Relaxed structures: LaCoN3

One point defect at a time was put into LaCoN3: N vacancy (4-fold site); Co vacancy. The perfect cell has 30 atoms. Its lattice was held, and the atoms relaxed.

LaCoN3 (P-1), relaxed in r2SCAN:
{"group": "P-1", "cell": {"a": 4.219, "b": 5.404, "c": 7.006, "alpha": 85.76, "beta": 89.07, "gamma": 75.31}, "sites": [["Co", "2i", 0.3899, 0.4501, 0.8679], ["La", "2i", 0.2048, 0.0875, 0.2079], ["N", "2i", 0.1791, 0.2004, 0.573], ["N", "2i", 0.253, 0.3266, 0.6869], ["N", "2i", 0.3349, 0.7741, 0.9536]]}

LaCoN3 (P-1), relaxed in PBEsol:
{"group": "P-1", "cell": {"a": 4.176, "b": 5.349, "c": 6.952, "alpha": 84.91, "beta": 89.13, "gamma": 75.65}, "sites": [["Co", "2i", 0.3838, 0.4519, 0.8692], ["La", "2i", 0.2076, 0.0825, 0.2084], ["N", "2i", 0.1808, 0.2001, 0.5694], ["N", "2i", 0.2478, 0.3287, 0.6854], ["N", "2i", 0.3309, 0.7753, 0.9549]]}

LaCoN3 (P-1), relaxed in r2SCAN+rVV10:
{"group": "P-1", "cell": {"a": 4.18, "b": 5.358, "c": 6.972, "alpha": 84.37, "beta": 89.06, "gamma": 76.16}, "sites": [["Co", "2i", 0.3923, 0.4542, 0.8652], ["La", "2i", 0.2067, 0.0816, 0.2102], ["N", "2i", 0.1838, 0.2053, 0.5691], ["N", "2i", 0.2564, 0.333, 0.6825], ["N", "2i", 0.3303, 0.7745, 0.9561]]}

A neutral N vacancy (4-fold site) in LaCoN3 (P-1), 30-atom cell, spin-polarized, relaxed in r2SCAN:
29
Lattice="-5.6202 -5.1945 -0.0219 4.3816 0.4015 6.9634 -7.0378 5.2679 0.1043" pbc="T T T"
N -6.747 -3.986 0.313
N -9.488 1.226 0.408
N -5.358 1.265 0.467
Co -6.416 -2.236 0.808
Co -2.211 -2.303 0.957
Co -5.08 2.994 1.019
La -4.558 -4.618 1.409
La -7.422 0.514 1.506
La -3.174 0.59 1.515
N -5.645 -1.564 2.116
N -1.427 -1.531 2.201
N -4.315 3.729 2.276
N -5.194 -0.895 2.977
N -0.911 -0.778 2.957
N -9.477 -0.723 3.057
N -7.244 1.344 4.043
N -3.123 1.406 4.04
N -4.142 -3.622 4.922
N -6.785 2.041 4.877
N -2.649 2.072 4.891
La -5.087 -0.098 5.533
La -0.606 0.144 5.48
La -3.718 5.165 5.572
Co -3.344 -2.611 6.019
Co -6.03 2.748 6.177
Co -1.873 2.764 6.182
N -2.939 -0.864 6.491
N 1.241 -0.831 6.737
N -1.564 4.497 6.754

A neutral N vacancy (4-fold site) in LaCoN3 (P-1), 30-atom cell, spin-polarized, relaxed in r2SCAN+rVV10 (doubtful):
29
Lattice="-5.53 -5.1292 -0.0905 4.3419 0.4554 6.9264 -7.0087 5.2935 0.1648" pbc="T T T"
N -6.617 -3.912 0.212
N -9.41 1.294 0.402
N -5.244 1.305 0.458
Co -6.419 -2.215 0.776
Co -2.204 -2.288 0.954
Co -5.03 3.018 1.074
La -4.451 -4.569 1.422
La -7.337 0.58 1.48
La -3.164 0.559 1.559
N -5.668 -1.498 2.08
N -1.424 -1.529 2.206
N -4.265 3.741 2.335
N -5.201 -0.827 2.935
N -0.918 -0.771 2.965
N -9.329 -0.641 3.039
N -7.162 1.477 4.008
N -3.061 1.498 4.022
N -4.041 -3.568 4.703
N -6.73 2.186 4.848
N -2.611 2.179 4.877
La -0.525 0.324 5.378
La -5.057 0.062 5.472
La -3.736 5.226 5.587
Co -3.246 -2.502 5.874
Co -6.004 2.888 6.167
Co -1.845 2.87 6.176
N -2.991 -0.743 6.476
N 1.201 -0.747 6.734
N -1.588 4.578 6.816

A neutral Co vacancy in LaCoN3 (P-1), 30-atom cell, spin-polarized, relaxed in r2SCAN:
29
Lattice="-5.6202 -5.1945 -0.0219 4.3816 0.4015 6.9634 -7.0378 5.2679 0.1043" pbc="T T T"
N -6.677 -4.139 0.327
N -5.241 1.234 0.342
N -9.446 1.249 0.38
Co -6.558 -2.352 0.843
Co -2.216 -2.302 0.911
Co -5.057 2.935 1.018
La -4.575 -4.665 1.365
La -7.377 0.542 1.523
La -3.111 0.54 1.455
N -5.75 -1.642 2.163
N -1.438 -1.583 2.187
N -4.343 3.686 2.309
N -5.269 -0.876 2.94
N -0.939 -0.886 3.002
N -3.888 4.423 3.111
N -3.013 1.3 4.03
N -4.493 -3.679 4.067
N -7.394 1.348 4.115
N -4.499 -2.744 4.684
N -2.473 2.007 4.804
N -6.804 2.01 4.892
La -4.957 -0.156 5.574
La -0.923 -0.204 5.608
La -3.615 5.123 5.692
Co -5.976 2.725 6.131
Co -1.694 2.737 6.072
N 1.253 -0.811 6.641
N -2.958 -0.682 6.697
N -1.495 4.458 6.741

A neutral Co vacancy in LaCoN3 (P-1), 30-atom cell, spin-polarized, relaxed in PBEsol:
29
Lattice="-5.547 -5.133 -0.061 4.3329 0.4403 6.9055 -6.9795 5.2425 0.1467" pbc="T T T"
N -6.58 -4.075 0.294
N -5.18 1.238 0.349
N -9.327 1.259 0.37
Co -6.478 -2.314 0.796
Co -2.165 -2.283 0.881
Co -5.013 2.926 1.042
La -4.499 -4.597 1.341
La -7.296 0.533 1.521
La -3.08 0.539 1.459
N -5.678 -1.617 2.118
N -1.408 -1.559 2.172
N -4.299 3.675 2.34
N -5.238 -0.839 2.912
N -0.94 -0.846 2.997
N -3.851 4.421 3.144
N -4.454 -3.574 3.986
N -2.986 1.324 3.99
N -7.287 1.37 4.058
N -4.477 -2.629 4.615
N -2.481 2.047 4.779
N -6.727 2.053 4.844
La -4.923 -0.114 5.512
La -0.897 -0.12 5.549
La -3.596 5.166 5.681
Co -5.921 2.776 6.1
Co -1.715 2.78 6.058
N 1.232 -0.748 6.594
N -2.938 -0.638 6.634
N -1.518 4.49 6.739

A neutral Co vacancy in LaCoN3 (P-1), 30-atom cell, spin-polarized, relaxed in r2SCAN+rVV10:
29
Lattice="-5.53 -5.1292 -0.0905 4.3419 0.4554 6.9264 -7.0087 5.2935 0.1648" pbc="T T T"
N -6.572 -4.053 0.263
N -5.189 1.271 0.333
N -9.356 1.309 0.368
Co -6.473 -2.292 0.825
Co -2.198 -2.284 0.89
Co -5.049 2.953 1.057
La -4.496 -4.62 1.322
La -7.316 0.578 1.526
La -3.095 0.555 1.463
N -5.681 -1.576 2.15
N -1.444 -1.569 2.181
N -4.345 3.691 2.361
N -5.214 -0.799 2.927
N -0.959 -0.863 3
N -3.895 4.431 3.166
N -4.377 -3.544 3.968
N -2.977 1.391 3.991
N -7.284 1.454 4.061
N -4.385 -2.628 4.617
N -6.713 2.133 4.84
N -2.461 2.108 4.773
La -4.914 -0.039 5.516
La -0.911 -0.097 5.551
La -3.62 5.244 5.7
Co -5.916 2.85 6.096
Co -1.706 2.833 6.056
N 1.237 -0.728 6.598
N -2.935 -0.586 6.654
N -1.54 4.536 6.767
